Relaxed structures: Sc5Au4In

One point defect at a time was put into Sc5Au4In: Sc vacancy (site 1 of 3); Sc-on-In antisite; Sc-on-Au antisite (site 1 of 2). The perfect cell has 40 atoms. Its lattice was held, and the atoms relaxed.

Sc5Au4In (P4/mmm), relaxed in PBEsol:
{"group": "P4/mmm", "cell": {"a": 3.358, "c": 17.274}, "sites": [["Au", "2h", 0.5, 0.5, 0.0964], ["Au", "2h", 0.5, 0.5, 0.2936], ["In", "1d", 0.5, 0.5, 0.5], ["Sc", "1a", 0, 0, 0], ["Sc", "2g", 0, 0, 0.1939], ["Sc", "2g", 0, 0, 0.3878]]}

A neutral Sc vacancy (site 1 of 3) in Sc5Au4In (P4/mmm), 40-atom cell, relaxed in r2SCAN:
{"group": "I4/mmm", "cell": {"a": 6.772, "c": 34.899}, "sites": [["Au", "16m", 0.2328, 0.2328, 0.45], ["Au", "16m", 0.2337, 0.2337, 0.1445], ["In", "8f", 0.25, 0.25, 0.25], ["Sc", "2b", 0, 0, 0.5], ["Sc", "4c", 0, 0.5, 0], ["Sc", "4e", 0, 0, 0.0881], ["Sc", "4e", 0, 0, 0.1938], ["Sc", "4e", 0, 0, 0.3075], ["Sc", "4e", 0, 0, 0.4003], ["Sc", "8g", 0, 0.5, 0.0964], ["Sc", "8g", 0, 0.5, 0.1923]]}

A neutral Sc vacancy (site 1 of 3) in Sc5Au4In (P4/mmm), 40-atom cell, relaxed in PBEsol:
{"group": "I4/mmm", "cell": {"a": 6.715, "c": 34.548}, "sites": [["Au", "16m", 0.2335, 0.2335, 0.4501], ["Au", "16m", 0.234, 0.234, 0.1449], ["In", "8f", 0.25, 0.25, 0.25], ["Sc", "2b", 0, 0, 0.5], ["Sc", "4c", 0, 0.5, 0], ["Sc", "4e", 0, 0, 0.0883], ["Sc", "4e", 0, 0, 0.1944], ["Sc", "4e", 0, 0, 0.3073], ["Sc", "4e", 0, 0, 0.4003], ["Sc", "8g", 0, 0.5, 0.0966], ["Sc", "8g", 0, 0.5, 0.1929]]}

A neutral Sc-on-In antisite in Sc5Au4In (P4/mmm), 40-atom cell, relaxed in r2SCAN:
{"group": "I4/mmm", "cell": {"a": 6.772, "c": 34.899}, "sites": [["Au", "4e", 0, 0, 0.1136], ["Au", "4e", 0, 0, 0.2015], ["Au", "4e", 0, 0, 0.294], ["Au", "4e", 0, 0, 0.4054], ["Au", "8g", 0, 0.5, 0.1048], ["Au", "8g", 0, 0.5, 0.2013], ["In", "2a", 0, 0, 0], ["In", "4c", 0, 0.5, 0], ["Sc", "2b", 0, 0, 0.5], ["Sc", "8f", 0.25, 0.25, 0.25], ["Sc", "16m", 0.2424, 0.2424, 0.0582], ["Sc", "16m", 0.2438, 0.2438, 0.346]]}

A neutral Sc-on-In antisite in Sc5Au4In (P4/mmm), 40-atom cell, relaxed in PBEsol:
{"group": "I4/mmm", "cell": {"a": 6.715, "c": 34.548}, "sites": [["Au", "4e", 0, 0, 0.1126], ["Au", "4e", 0, 0, 0.2011], ["Au", "4e", 0, 0, 0.2944], ["Au", "4e", 0, 0, 0.4043], ["Au", "8g", 0, 0.5, 0.1045], ["Au", "8g", 0, 0.5, 0.2013], ["In", "2a", 0, 0, 0], ["In", "4c", 0, 0.5, 0], ["Sc", "2b", 0, 0, 0.5], ["Sc", "8f", 0.25, 0.25, 0.25], ["Sc", "16m", 0.2433, 0.2433, 0.0577], ["Sc", "16m", 0.2439, 0.2439, 0.3462]]}

A neutral Sc-on-Au antisite (site 1 of 2) in Sc5Au4In (P4/mmm), 40-atom cell, relaxed in r2SCAN:
{"group": "I4mm", "cell": {"a": 6.772, "c": 34.899}, "sites": [["Au", "2a", 0, 0, 0.098], ["Au", "2a", 0, 0, 0.2116], ["Au", "2a", 0, 0, 0.3837], ["Au", "2a", 0, 0, 0.6083], ["Au", "2a", 0, 0, 0.696], ["Au", "2a", 0, 0, 0.7972], ["Au", "2a", 0, 0, 0.9048], ["Au", "4b", 0, 0.5, 0.1022], ["Au", "4b", 0, 0.5, 0.1993], ["Au", "4b", 0, 0.5, 0.2982], ["Au", "4b", 0, 0.5, 0.4001], ["In", "2a", 0, 0, 0.0003], ["In", "2a", 0, 0, 0.5006], ["In", "4b", 0, 0.5, 0.0004], ["Sc", "2a", 0, 0, 0.2987], ["Sc", "8c", 0.2389, 0.2389, 0.8493], ["Sc", "8c", 0.241, 0.241, 0.7479], ["Sc", "8c", 0.2426, 0.2426, 0.152], ["Sc", "8c", 0.2434, 0.2434, 0.4448], ["Sc", "8c", 0.2464, 0.2464, 0.5561]]}

A neutral Sc-on-Au antisite (site 1 of 2) in Sc5Au4In (P4/mmm), 40-atom cell, relaxed in PBEsol:
{"group": "I4mm", "cell": {"a": 6.715, "c": 34.548}, "sites": [["Au", "2a", 0, 0, 0.0987], ["Au", "2a", 0, 0, 0.2103], ["Au", "2a", 0, 0, 0.3853], ["Au", "2a", 0, 0, 0.6069], ["Au", "2a", 0, 0, 0.6964], ["Au", "2a", 0, 0, 0.797], ["Au", "2a", 0, 0, 0.9046], ["Au", "4b", 0, 0.5, 0.1023], ["Au", "4b", 0, 0.5, 0.1995], ["Au", "4b", 0, 0.5, 0.2985], ["Au", "4b", 0, 0.5, 0.4], ["In", "2a", 0, 0, 0.5008], ["In", "2a", 0, 0, 0.9999], ["In", "4b", 0, 0.5, 0.0004], ["Sc", "2a", 0, 0, 0.2988], ["Sc", "8c", 0.2397, 0.2397, 0.849], ["Sc", "8c", 0.2421, 0.2421, 0.7482], ["Sc", "8c", 0.2431, 0.2431, 0.4451], ["Sc", "8c", 0.2432, 0.2432, 0.1519], ["Sc", "8c", 0.2473, 0.2473, 0.5558]]}
